Relaxed structures: ZrTi3Zn8

In ZrTi3Zn8, one Zn atom in 24 (site 1 of 4) was replaced by Cu or Cd. All runs used one cell of 36 atoms, in which the atoms and the lattice relaxed.

ZrTi3Zn8 (P3m1), spin-polarized, relaxed in r2SCAN+D3(BJ):
{"group": "P3m1", "cell": {"a": 5.038, "c": 8.14}, "sites": [["Ti", "1a", 0, 0, 0.6288], ["Ti", "1c", "2/3", "1/3", 0.1374], ["Ti", "1c", "2/3", "1/3", 0.5009], ["Zn", "1b", "1/3", "2/3", 0.0666], ["Zn", "1b", "1/3", "2/3", 0.5651], ["Zn", "3d", 0.1623, 0.3247, 0.3193], ["Zn", "3d", 0.5046, 0.0092, 0.8127], ["Zr", "1a", 0, 0, 0.0011]]}

ZrTi3Zn8 (P3m1), spin-polarized, relaxed in HSE06:
{"group": "P3m1", "cell": {"a": 5.114, "c": 8.277}, "sites": [["Ti", "1a", 0, 0, 0.6296], ["Ti", "1c", "2/3", "1/3", 0.1358], ["Ti", "1c", "2/3", "1/3", 0.502], ["Zn", "1b", "1/3", "2/3", 0.066], ["Zn", "1b", "1/3", "2/3", 0.5646], ["Zn", "3d", 0.1621, 0.3241, 0.319], ["Zn", "3d", 0.5046, 0.0092, 0.813], ["Zr", "1a", 0, 0, 0.0017]]}

ZrTi3Zn8 (P3m1), spin-polarized, relaxed in HISS:
{"group": "P3m1", "cell": {"a": 5.102, "c": 8.273}, "sites": [["Ti", "1a", 0, 0, 0.6292], ["Ti", "1c", "2/3", "1/3", 0.1357], ["Ti", "1c", "2/3", "1/3", 0.5046], ["Zn", "1b", "1/3", "2/3", 0.0656], ["Zn", "1b", "1/3", "2/3", 0.5638], ["Zn", "3d", 0.1622, 0.3245, 0.3185], ["Zn", "3d", 0.5042, 0.0083, 0.8129], ["Zr", "1a", 0, 0, 0.0025]]}

Cu substituting for Zn (site 1 of 4) in ZrTi3Zn8 (P3m1), 1 in 24, spin-polarized, relaxed in r2SCAN:
{"group": "P31m", "cell": {"a": 8.779, "c": 8.184}, "sites": [["Cu", "1a", 0, 0, 0.4355], ["Ti", "3c", 0, 0.3318, 0.371], ["Ti", "3c", 0, 0.6673, 0.8632], ["Ti", "3c", 0, 0.6683, 0.4991], ["Zn", "1a", 0, 0, 0.9336], ["Zn", "2b", "1/3", "2/3", 0.4347], ["Zn", "2b", "1/3", "2/3", 0.9334], ["Zn", "3c", 0, 0.1696, 0.6772], ["Zn", "3c", 0, 0.8303, 0.1916], ["Zn", "6d", 0.162, 0.6667, 0.1871], ["Zn", "6d", 0.1623, 0.4955, 0.6807], ["Zr", "3c", 0, 0.3321, 0.9983]]}

Cu substituting for Zn (site 1 of 4) in ZrTi3Zn8 (P3m1), 1 in 24, spin-polarized, relaxed in PBEsol:
{"group": "P31m", "cell": {"a": 8.725, "c": 8.093}, "sites": [["Cu", "1a", 0, 0, 0.5647], ["Ti", "3c", 0, 0.3318, 0.6294], ["Ti", "3c", 0, 0.6671, 0.1384], ["Ti", "3c", 0, 0.6681, 0.4999], ["Zn", "1a", 0, 0, 0.0665], ["Zn", "2b", "1/3", "2/3", 0.0668], ["Zn", "2b", "1/3", "2/3", 0.5655], ["Zn", "3c", 0, 0.1699, 0.3224], ["Zn", "3c", 0, 0.8298, 0.8086], ["Zn", "6d", 0.1613, 0.6667, 0.813], ["Zn", "6d", 0.1618, 0.4949, 0.3193], ["Zr", "3c", 0, 0.3321, 0.0004]]}

Cu substituting for Zn (site 1 of 4) in ZrTi3Zn8 (P3m1), 1 in 24, spin-polarized, relaxed in r2SCAN+D3(BJ):
{"group": "P31m", "cell": {"a": 8.716, "c": 8.125}, "sites": [["Cu", "1a", 0, 0, 0.5646], ["Ti", "3c", 0, 0.3318, 0.6289], ["Ti", "3c", 0, 0.6673, 0.1366], ["Ti", "3c", 0, 0.6682, 0.5011], ["Zn", "1a", 0, 0, 0.0664], ["Zn", "2b", "1/3", "2/3", 0.0667], ["Zn", "2b", "1/3", "2/3", 0.5653], ["Zn", "3c", 0, 0.1696, 0.3227], ["Zn", "3c", 0, 0.8302, 0.8086], ["Zn", "6d", 0.1619, 0.6667, 0.8128], ["Zn", "6d", 0.1623, 0.4955, 0.3194], ["Zr", "3c", 0, 0.3322, 0.0016]]}

Cu substituting for Zn (site 1 of 4) in ZrTi3Zn8 (P3m1), 1 in 24, spin-polarized, relaxed in HSE06:
{"group": "P31m", "cell": {"a": 8.855, "c": 8.254}, "sites": [["Cu", "1a", 0, 0, 0.5642], ["Ti", "3c", 0, 0.332, 0.6291], ["Ti", "3c", 0, 0.6674, 0.1364], ["Ti", "3c", 0, 0.668, 0.5019], ["Zn", "1a", 0, 0, 0.066], ["Zn", "2b", "1/3", "2/3", 0.0662], ["Zn", "2b", "1/3", "2/3", 0.5648], ["Zn", "3c", 0, 0.1697, 0.3228], ["Zn", "3c", 0, 0.8304, 0.8085], ["Zn", "6d", 0.162, 0.6668, 0.8134], ["Zn", "6d", 0.1621, 0.4952, 0.3189], ["Zr", "3c", 0, 0.3319, 0.0016]]}

Cu substituting for Zn (site 1 of 4) in ZrTi3Zn8 (P3m1), 1 in 24, spin-polarized, relaxed in HISS:
{"group": "P31m", "cell": {"a": 8.834, "c": 8.259}, "sites": [["Cu", "1a", 0, 0, 0.4367], ["Ti", "3c", 0, 0.3313, 0.3714], ["Ti", "3c", 0, 0.6672, 0.4953], ["Ti", "3c", 0, 0.6674, 0.8643], ["Zn", "1a", 0, 0, 0.9341], ["Zn", "2b", "1/3", "2/3", 0.4361], ["Zn", "2b", "1/3", "2/3", 0.9341], ["Zn", "3c", 0, 0.1695, 0.678], ["Zn", "3c", 0, 0.831, 0.191], ["Zn", "6d", 0.1623, 0.4954, 0.6816], ["Zn", "6d", 0.1626, 0.667, 0.1867], ["Zr", "3c", 0, 0.3322, 0.9973]]}

Cd substituting for Zn (site 1 of 4) in ZrTi3Zn8 (P3m1), 1 in 24, spin-polarized, relaxed in r2SCAN:
{"group": "P31m", "cell": {"a": 8.821, "c": 8.249}, "sites": [["Cd", "1a", 0, 0, 0.5661], ["Ti", "3c", 0, 0.338, 0.6299], ["Ti", "3c", 0, 0.6622, 0.4998], ["Ti", "3c", 0, 0.6657, 0.1376], ["Zn", "1a", 0, 0, 0.067], ["Zn", "2b", "1/3", "2/3", 0.0662], ["Zn", "2b", "1/3", "2/3", 0.5646], ["Zn", "3c", 0, 0.1741, 0.3112], ["Zn", "3c", 0, 0.8254, 0.8224], ["Zn", "6d", 0.1626, 0.4962, 0.3189], ["Zn", "6d", 0.1626, 0.6666, 0.8123], ["Zr", "3c", 0, 0.3353, 0.0007]]}

Cd substituting for Zn (site 1 of 4) in ZrTi3Zn8 (P3m1), 1 in 24, spin-polarized, relaxed in PBEsol:
{"group": "P31m", "cell": {"a": 8.766, "c": 8.154}, "sites": [["Cd", "1a", 0, 0, 0.5665], ["Ti", "3c", 0, 0.3382, 0.6303], ["Ti", "3c", 0, 0.662, 0.4987], ["Ti", "3c", 0, 0.6661, 0.1394], ["Zn", "1a", 0, 0, 0.0674], ["Zn", "2b", "1/3", "2/3", 0.0664], ["Zn", "2b", "1/3", "2/3", 0.5647], ["Zn", "3c", 0, 0.1746, 0.3111], ["Zn", "3c", 0, 0.8248, 0.8229], ["Zn", "6d", 0.1621, 0.6666, 0.8122], ["Zn", "6d", 0.1622, 0.4959, 0.3189], ["Zr", "3c", 0, 0.3353, 0.9992]]}

Cd substituting for Zn (site 1 of 4) in ZrTi3Zn8 (P3m1), 1 in 24, spin-polarized, relaxed in r2SCAN+D3(BJ):
{"group": "P31m", "cell": {"a": 8.759, "c": 8.19}, "sites": [["Cd", "1a", 0, 0, 0.4338], ["Ti", "3c", 0, 0.3378, 0.3703], ["Ti", "3c", 0, 0.6623, 0.5], ["Ti", "3c", 0, 0.6657, 0.8626], ["Zn", "1a", 0, 0, 0.933], ["Zn", "2b", "1/3", "2/3", 0.4353], ["Zn", "2b", "1/3", "2/3", 0.9337], ["Zn", "3c", 0, 0.1741, 0.6886], ["Zn", "3c", 0, 0.8254, 0.1778], ["Zn", "6d", 0.1626, 0.6666, 0.1878], ["Zn", "6d", 0.1627, 0.4963, 0.6809], ["Zr", "3c", 0, 0.3353, 0.9993]]}

Cd substituting for Zn (site 1 of 4) in ZrTi3Zn8 (P3m1), 1 in 24, spin-polarized, relaxed in HSE06:
{"group": "P31m", "cell": {"a": 8.891, "c": 8.323}, "sites": [["Cd", "1a", 0, 0, 0.4346], ["Ti", "3c", 0, 0.3377, 0.3703], ["Ti", "3c", 0, 0.6624, 0.4981], ["Ti", "3c", 0, 0.6656, 0.8638], ["Zn", "1a", 0, 0, 0.9337], ["Zn", "2b", "1/3", "2/3", 0.4357], ["Zn", "2b", "1/3", "2/3", 0.9342], ["Zn", "3c", 0, 0.1741, 0.6889], ["Zn", "3c", 0, 0.8258, 0.1782], ["Zn", "6d", 0.1624, 0.4959, 0.6813], ["Zn", "6d", 0.1626, 0.6667, 0.1872], ["Zr", "3c", 0, 0.3352, 0.9987]]}

Cd substituting for Zn (site 1 of 4) in ZrTi3Zn8 (P3m1), 1 in 24, spin-polarized, relaxed in HISS:
{"group": "P31m", "cell": {"a": 8.872, "c": 8.323}, "sites": [["Cd", "1a", 0, 0, 0.4357], ["Ti", "3c", 0, 0.3371, 0.3702], ["Ti", "3c", 0, 0.6625, 0.4955], ["Ti", "3c", 0, 0.6658, 0.8638], ["Zn", "1a", 0, 0, 0.9343], ["Zn", "2b", "1/3", "2/3", 0.4365], ["Zn", "2b", "1/3", "2/3", 0.9347], ["Zn", "3c", 0, 0.1739, 0.6895], ["Zn", "3c", 0, 0.8263, 0.1785], ["Zn", "6d", 0.1625, 0.4962, 0.6819], ["Zn", "6d", 0.1631, 0.6668, 0.1873], ["Zr", "3c", 0, 0.3352, 0.9978]]}
